Relaxed structures: RuRh2Ga3

One point defect at a time was put into RuRh2Ga3: Ga vacancy (14-fold site); Ru-on-Rh antisite. The perfect cell has 24 atoms. Its lattice was held, and the atoms relaxed.

RuRh2Ga3 (P4/mmm), relaxed in r2SCAN+rVV10:
{"group": "P4/mmm", "cell": {"a": 2.996, "c": 8.929}, "sites": [["Ga", "1d", 0.5, 0.5, 0.5], ["Ga", "2h", 0.5, 0.5, 0.1613], ["Rh", "2g", 0, 0, 0.3348], ["Ru", "1a", 0, 0, 0]]}

A neutral Ga vacancy (14-fold site) in RuRh2Ga3 (P4/mmm), 24-atom cell, relaxed in r2SCAN:
{"group": "I4mm", "cell": {"a": 6.011, "c": 17.913}, "sites": [["Ga", "2a", 0, 0, 0.1721], ["Ga", "2a", 0, 0, 0.4953], ["Ga", "2a", 0, 0, 0.6713], ["Ga", "2a", 0, 0, 0.8312], ["Ga", "2a", 0, 0, 0.9982], ["Ga", "4b", 0, 0.5, 0.169], ["Ga", "4b", 0, 0.5, 0.3322], ["Ga", "4b", 0, 0.5, 0.4989], ["Rh", "8c", 0.249, 0.249, 0.917], ["Rh", "8c", 0.2495, 0.2495, 0.5828], ["Ru", "8c", 0.2488, 0.2488, 0.2504]]}

A neutral Ga vacancy (14-fold site) in RuRh2Ga3 (P4/mmm), 24-atom cell, relaxed in PBEsol:
{"group": "I4mm", "cell": {"a": 5.99, "c": 17.885}, "sites": [["Ga", "2a", 0, 0, 0.1716], ["Ga", "2a", 0, 0, 0.4955], ["Ga", "2a", 0, 0, 0.6709], ["Ga", "2a", 0, 0, 0.8315], ["Ga", "2a", 0, 0, 0.9981], ["Ga", "4b", 0, 0.5, 0.1688], ["Ga", "4b", 0, 0.5, 0.3325], ["Ga", "4b", 0, 0.5, 0.499], ["Rh", "8c", 0.2494, 0.2494, 0.9169], ["Rh", "8c", 0.2495, 0.2495, 0.5827], ["Ru", "8c", 0.2485, 0.2485, 0.2506]]}

A neutral Ga vacancy (14-fold site) in RuRh2Ga3 (P4/mmm), 24-atom cell, relaxed in r2SCAN+rVV10:
{"group": "I4mm", "cell": {"a": 5.992, "c": 17.858}, "sites": [["Ga", "2a", 0, 0, 0.1717], ["Ga", "2a", 0, 0, 0.4955], ["Ga", "2a", 0, 0, 0.6714], ["Ga", "2a", 0, 0, 0.8312], ["Ga", "2a", 0, 0, 0.9981], ["Ga", "4b", 0, 0.5, 0.1689], ["Ga", "4b", 0, 0.5, 0.3323], ["Ga", "4b", 0, 0.5, 0.4989], ["Rh", "8c", 0.2493, 0.2493, 0.9169], ["Rh", "8c", 0.2495, 0.2495, 0.5828], ["Ru", "8c", 0.2483, 0.2483, 0.2506]]}

A neutral Ru-on-Rh antisite in RuRh2Ga3 (P4/mmm), 24-atom cell, relaxed in r2SCAN:
{"group": "I4mm", "cell": {"a": 6.011, "c": 17.913}, "sites": [["Ga", "8c", 0.2481, 0.2481, 0.0814], ["Ga", "8c", 0.2482, 0.2482, 0.2494], ["Ga", "8c", 0.2496, 0.2496, 0.4192], ["Rh", "2a", 0, 0, 0.3346], ["Rh", "2a", 0, 0, 0.6676], ["Rh", "2a", 0, 0, 0.8314], ["Rh", "4b", 0, 0.5, 0.1671], ["Rh", "4b", 0, 0.5, 0.3327], ["Ru", "2a", 0, 0, 0.1674], ["Ru", "2a", 0, 0, 0.502], ["Ru", "2a", 0, 0, 0.9987], ["Ru", "4b", 0, 0.5, 0.4993]]}

A neutral Ru-on-Rh antisite in RuRh2Ga3 (P4/mmm), 24-atom cell, relaxed in PBEsol:
{"group": "I4mm", "cell": {"a": 5.99, "c": 17.885}, "sites": [["Ga", "8c", 0.2482, 0.2482, 0.0818], ["Ga", "8c", 0.2483, 0.2483, 0.2494], ["Ga", "8c", 0.2496, 0.2496, 0.4188], ["Rh", "2a", 0, 0, 0.3345], ["Rh", "2a", 0, 0, 0.6676], ["Rh", "2a", 0, 0, 0.8315], ["Rh", "4b", 0, 0.5, 0.1671], ["Rh", "4b", 0, 0.5, 0.3326], ["Ru", "2a", 0, 0, 0.1673], ["Ru", "2a", 0, 0, 0.5023], ["Ru", "2a", 0, 0, 0.9989], ["Ru", "4b", 0, 0.5, 0.4991]]}

A neutral Ru-on-Rh antisite in RuRh2Ga3 (P4/mmm), 24-atom cell, relaxed in r2SCAN+rVV10:
{"group": "I4mm", "cell": {"a": 5.992, "c": 17.858}, "sites": [["Ga", "8c", 0.2482, 0.2482, 0.0815], ["Ga", "8c", 0.2482, 0.2482, 0.2494], ["Ga", "8c", 0.2496, 0.2496, 0.4191], ["Rh", "2a", 0, 0, 0.3346], ["Rh", "2a", 0, 0, 0.6675], ["Rh", "2a", 0, 0, 0.8315], ["Rh", "4b", 0, 0.5, 0.1671], ["Rh", "4b", 0, 0.5, 0.3327], ["Ru", "2a", 0, 0, 0.1673], ["Ru", "2a", 0, 0, 0.5018], ["Ru", "2a", 0, 0, 0.9986], ["Ru", "4b", 0, 0.5, 0.4995]]}
